Relaxed structures: MgHf3N4

A uniaxial stress strained MgHf3N4 along [001]. Positive strain is tensile. The atoms and the rest of the lattice relaxed, so that the only stress is the imposed one.

MgHf3N4 (I4/mmm), relaxed in mBEEF (VASP):
{"group": "I4/mmm", "cell": {"a": 4.441, "c": 8.934}, "sites": [["Hf", "2b", 0, 0, 0.5], ["Hf", "4d", 0, 0.5, 0.25], ["Mg", "2a", 0, 0, 0], ["N", "4c", 0, 0.5, 0], ["N", "4e", 0, 0, 0.2471]]}

MgHf3N4 (I4/mmm), +0.75% uniaxial strain along [001], relaxed in r2SCAN (VASP):
{"group": "I4/mmm", "cell": {"a": 4.458, "c": 9.042}, "sites": [["Hf", "2b", 0, 0, 0.5], ["Hf", "4d", 0, 0.5, 0.25], ["Mg", "2a", 0, 0, 0], ["N", "4c", 0, 0.5, 0], ["N", "4e", 0, 0, 0.2475]]}

MgHf3N4 (I4/mmm), +0.75% uniaxial strain along [001], relaxed in PBEsol (VASP):
{"group": "I4/mmm", "cell": {"a": 4.443, "c": 9.007}, "sites": [["Hf", "2b", 0, 0, 0.5], ["Hf", "4d", 0, 0.5, 0.25], ["Mg", "2a", 0, 0, 0], ["N", "4c", 0, 0.5, 0], ["N", "4e", 0, 0, 0.2477]]}

MgHf3N4 (I4/mmm), +0.75% uniaxial strain along [001], relaxed in mBEEF (VASP):
{"group": "I4/mmm", "cell": {"a": 4.435, "c": 9.001}, "sites": [["Hf", "2b", 0, 0, 0.5], ["Hf", "4d", 0, 0.5, 0.25], ["Mg", "2a", 0, 0, 0], ["N", "4c", 0, 0.5, 0], ["N", "4e", 0, 0, 0.2474]]}

MgHf3N4 (I4/mmm), +1.5% uniaxial strain along [001], relaxed in r2SCAN (VASP):
{"group": "I4/mmm", "cell": {"a": 4.453, "c": 9.11}, "sites": [["Hf", "2b", 0, 0, 0.5], ["Hf", "4d", 0, 0.5, 0.25], ["Mg", "2a", 0, 0, 0], ["N", "4c", 0, 0.5, 0], ["N", "4e", 0, 0, 0.2479]]}

MgHf3N4 (I4/mmm), +1.5% uniaxial strain along [001], relaxed in PBEsol (VASP):
{"group": "I4/mmm", "cell": {"a": 4.438, "c": 9.074}, "sites": [["Hf", "2b", 0, 0, 0.5], ["Hf", "4d", 0, 0.5, 0.25], ["Mg", "2a", 0, 0, 0], ["N", "4c", 0, 0.5, 0], ["N", "4e", 0, 0, 0.2481]]}

MgHf3N4 (I4/mmm), +1.5% uniaxial strain along [001], relaxed in mBEEF (VASP):
{"group": "I4/mmm", "cell": {"a": 4.43, "c": 9.068}, "sites": [["Hf", "2b", 0, 0, 0.5], ["Hf", "4d", 0, 0.5, 0.25], ["Mg", "2a", 0, 0, 0], ["N", "4c", 0, 0.5, 0], ["N", "4e", 0, 0, 0.2478]]}

MgHf3N4 (I4/mmm), +2.25% uniaxial strain along [001], relaxed in r2SCAN (VASP):
{"group": "I4/mmm", "cell": {"a": 4.448, "c": 9.177}, "sites": [["Hf", "2b", 0, 0, 0.5], ["Hf", "4d", 0, 0.5, 0.25], ["Mg", "2a", 0, 0, 0], ["N", "4c", 0, 0.5, 0], ["N", "4e", 0, 0, 0.2484]]}

MgHf3N4 (I4/mmm), +2.25% uniaxial strain along [001], relaxed in PBEsol (VASP):
{"group": "I4/mmm", "cell": {"a": 4.434, "c": 9.141}, "sites": [["Hf", "2b", 0, 0, 0.5], ["Hf", "4d", 0, 0.5, 0.25], ["Mg", "2a", 0, 0, 0], ["N", "4c", 0, 0.5, 0], ["N", "4e", 0, 0, 0.2486]]}

MgHf3N4 (I4/mmm), +2.25% uniaxial strain along [001], relaxed in mBEEF (VASP):
{"group": "I4/mmm", "cell": {"a": 4.425, "c": 9.135}, "sites": [["Hf", "2b", 0, 0, 0.5], ["Hf", "4d", 0, 0.5, 0.25], ["Mg", "2a", 0, 0, 0], ["N", "4c", 0, 0.5, 0], ["N", "4e", 0, 0, 0.2482]]}

MgHf3N4 (I4/mmm), +2.25% uniaxial strain along [001], other dimensions held, relaxed in r2SCAN (VASP):
{"group": "I4/mmm", "cell": {"a": 4.464, "c": 9.177}, "sites": [["Hf", "2b", 0, 0, 0.5], ["Hf", "4d", 0, 0.5, 0.25], ["Mg", "2a", 0, 0, 0], ["N", "4c", 0, 0.5, 0], ["N", "4e", 0, 0, 0.2484]]}

MgHf3N4 (I4/mmm), +2.25% uniaxial strain along [001], other dimensions held, relaxed in PBEsol (VASP):
{"group": "I4/mmm", "cell": {"a": 4.449, "c": 9.141}, "sites": [["Hf", "2b", 0, 0, 0.5], ["Hf", "4d", 0, 0.5, 0.25], ["Mg", "2a", 0, 0, 0], ["N", "4c", 0, 0.5, 0], ["N", "4e", 0, 0, 0.2487]]}

MgHf3N4 (I4/mmm), +2.25% uniaxial strain along [001], other dimensions held, relaxed in mBEEF (VASP):
{"group": "I4/mmm", "cell": {"a": 4.441, "c": 9.135}, "sites": [["Hf", "2b", 0, 0, 0.5], ["Hf", "4d", 0, 0.5, 0.25], ["Mg", "2a", 0, 0, 0], ["N", "4c", 0, 0.5, 0], ["N", "4e", 0, 0, 0.2483]]}
